Trigonal Ag2BiSbO6 from first principles

The starting structure is that of AgSbO3 (R-3), with half of the Sb replaced by Bi in one ordered arrangement.

How was it computed?
Structure relaxed by LDA in the program VASP. Relaxed separately: the machine-learned potential MACE-MPA-0.

Computing times, on virtual CPUs of a shared server
Method | k-points | One run
LDA (VASP) | 7×7×7 | 3.5 min on 2 CPUs
MS2 (VASP) | 7×7×7 | 4.3 min on 6 CPUs
MACE-MPA-0 | n/a | under 1 s on 1 CPU
One run is the wall time to compute the 10-atom cell from scratch, at fixed geometry with those k-points, plus any analysis of its bands, orbitals and charges, which differs between methods.

A machine-learned potential finds that this structure, once disturbed, distorts and gains at least 12 meV per atom. The density of states is a broadened average over interpolated bands, and can be 20% or more from the value at the Fermi level itself. The orbitals' densities at the program's own Fermi level add up to more than the LDA density of states. Two such values in three are over 10% too low, and some by half. A review of the runs doubts the density of states from LDA (VASP) and MS2 (VASP), as the average over energy may be far from the value at the Fermi level itself, and can even change the other way.

Where are the atoms?
Trigonal, R3 (No. 146, hexagonal axes), with a = 5.560 Å, c = 15.011 Å
O 9b (0.3394, 0.2913, 0.2421), 9b (0.3654, 0.0646, 0.0887)
Ag 3a (0, 0, 0.6297), 3a (0, 0, 0.3794)
Sb 3a (0, 0, 0.8404)
Bi 3a (0, 0, 0.1581)

What is known of its stability?
At 0 K, MACE-MPA-0 finds almost no stiffness against one strain.

What does the calculation predict?
Property | LDA | MACE-MPA-0
Formation energy (eV/atom) | −1.063 | −0.956
Volume per atom (Å³) | 13.40 | 14.88
Density of states at E_F (states/eV per atom) | 0.17 | n/a

It has no band gap in LDA, and the states at the Fermi level are mainly Ag d and O p.